Relaxed structures: YSc4N5

In YSc4N5, one Sc atom in 12 (site 2 of 2) was replaced by Zr or Pb. All runs used one cell of 30 atoms, in which the atoms and the lattice relaxed.

Zr substituting for Sc (site 2 of 2) in YSc4N5 (Immm), 1 in 12, relaxed in PBE (Quantum ESPRESSO):
30
Lattice="3.2445 4.6111 0 6.4893 -4.6113 0 1.6223 2.3055 -8.1351" pbc="T T T"
Y 1.63 2.297 -8.122
Y 4.859 2.314 -8.122
Y 8.112 2.305 -8.117
Sc 6.489 0 -6.441
N 3.245 2.306 -6.393
N 6.49 2.31 -6.394
N 9.733 2.301 -6.394
Sc 3.25 4.611 -6.44
Sc 6.483 4.611 -6.44
N 4.868 0.003 -4.892
N 8.11 -0.004 -4.892
Sc 1.625 2.309 -4.855
Sc 4.864 2.302 -4.855
Sc 8.112 2.305 -4.872
N 4.867 4.611 -4.888
Sc 3.235 0.011 -3.287
Sc 6.489 0 -3.296
Sc 3.255 4.601 -3.287
N 6.479 -2.301 -3.236
N 3.245 2.306 -3.242
N 6.5 2.301 -3.236
Zr 4.867 -2.306 -1.678
N 1.622 0 -1.739
N 4.866 -0.034 -1.735
N 8.112 0.034 -1.735
Sc 1.638 2.297 -1.679
Sc 4.851 2.314 -1.679
N 3.268 -2.306 -0.035
N 6.466 -2.306 -0.035
N 3.245 2.306 -0.012

Pb substituting for Sc (site 2 of 2) in YSc4N5 (Immm), 1 in 12, spin-polarized, relaxed in PBE (Quantum ESPRESSO):
30
Lattice="3.2688 4.6446 0 6.5398 -4.6462 0 1.6344 2.3223 -8.2103" pbc="T T T"
Y 1.636 2.321 -8.209
Y 4.902 2.323 -8.209
Y 8.173 2.321 -8.199
N 4.904 4.644 -8.19
N 4.803 0.003 -8.043
N 8.276 -0.006 -8.043
Sc 6.539 -0.001 -6.473
N 3.269 2.322 -6.458
N 6.535 2.295 -6.475
N 9.812 2.347 -6.475
Sc 3.278 4.644 -6.522
Sc 6.529 4.644 -6.522
N 4.905 -0.023 -4.9
N 8.173 0.021 -4.9
Sc 1.642 2.319 -4.921
Sc 4.896 2.325 -4.921
Sc 8.173 2.321 -4.923
N 4.904 4.644 -4.922
N 6.62 -2.344 -3.381
N 6.458 2.342 -3.381
Sc 3.26 0.015 -3.346
Sc 6.539 -0.001 -3.343
N 3.269 2.322 -3.289
Sc 3.278 4.629 -3.346
N 8.161 -0.178 -1.76
N 1.635 0 -1.753
N 4.918 0.176 -1.76
Pb 4.905 -2.323 -1.681
Sc 1.672 2.309 -1.719
Sc 4.866 2.335 -1.719
